Relaxed structures: Ag2NiSn

Biaxial strain was applied to Ag2NiSn in the (001) plane. Positive strain is tensile. Indices refer to the conventional cell of the ordered crystal (Pm). The atoms and the rest of the lattice relaxed, so that the only stress is the imposed one.

Ag2NiSn (Pm), +1.2% biaxial strain in the (001) plane, relaxed in PBE (VASP):
{"group": "Pm", "cell": {"a": 5.571, "b": 4.546, "c": 5.632, "beta": 96.88}, "sites": [["Ag", "1a", 0.2209, 0, 0.1872], ["Ag", "1a", 0.6983, 0, 0.0817], ["Ag", "1b", 0.3318, 0.5, 0.9015], ["Ag", "1b", 0.9601, 0.5, 0.2922], ["Ni", "1a", 0.4796, 0, 0.6413], ["Ni", "1b", 0.8128, 0.5, 0.7967], ["Sn", "1a", 0.0017, 0, 0.6765], ["Sn", "1b", 0.4948, 0.5, 0.4229]]}

Ag2NiSn (Pm), +2.4% biaxial strain in the (001) plane, relaxed in PBE (VASP):
{"group": "Pm", "cell": {"a": 5.508, "b": 4.6, "c": 5.699, "beta": 97.1}, "sites": [["Ag", "1a", 0.2214, 0, 0.1909], ["Ag", "1a", 0.6979, 0, 0.077], ["Ag", "1b", 0.3347, 0.5, 0.9069], ["Ag", "1b", 0.956, 0.5, 0.2834], ["Ni", "1a", 0.4806, 0, 0.64], ["Ni", "1b", 0.8151, 0.5, 0.7953], ["Sn", "1a", 0.0023, 0, 0.6783], ["Sn", "1b", 0.492, 0.5, 0.4281]]}

Ag2NiSn (Pm), +3.6% biaxial strain in the (001) plane, relaxed in PBE (VASP):
{"group": "Pm", "cell": {"a": 5.444, "b": 4.654, "c": 5.766, "beta": 97.26}, "sites": [["Ag", "1a", 0.2213, 0, 0.1959], ["Ag", "1a", 0.6964, 0, 0.0722], ["Ag", "1b", 0.3383, 0.5, 0.913], ["Ag", "1b", 0.9502, 0.5, 0.2729], ["Ni", "1a", 0.4835, 0, 0.6381], ["Ni", "1b", 0.8178, 0.5, 0.7931], ["Sn", "1a", 0.0044, 0, 0.6814], ["Sn", "1b", 0.4882, 0.5, 0.4335]]}

Ag2NiSn (Pm), +3.6% biaxial strain in the (001) plane, other dimensions held, relaxed in PBE (VASP):
{"group": "Pm", "cell": {"a": 5.638, "b": 4.654, "c": 5.766, "beta": 96.91}, "sites": [["Ag", "1a", 0.2242, 0, 0.1948], ["Ag", "1a", 0.6986, 0, 0.0708], ["Ag", "1b", 0.3381, 0.5, 0.9111], ["Ag", "1b", 0.9525, 0.5, 0.2766], ["Ni", "1a", 0.4725, 0, 0.6413], ["Ni", "1b", 0.8168, 0.5, 0.7905], ["Sn", "1a", 0.0044, 0, 0.6825], ["Sn", "1b", 0.4929, 0.5, 0.4326]]}
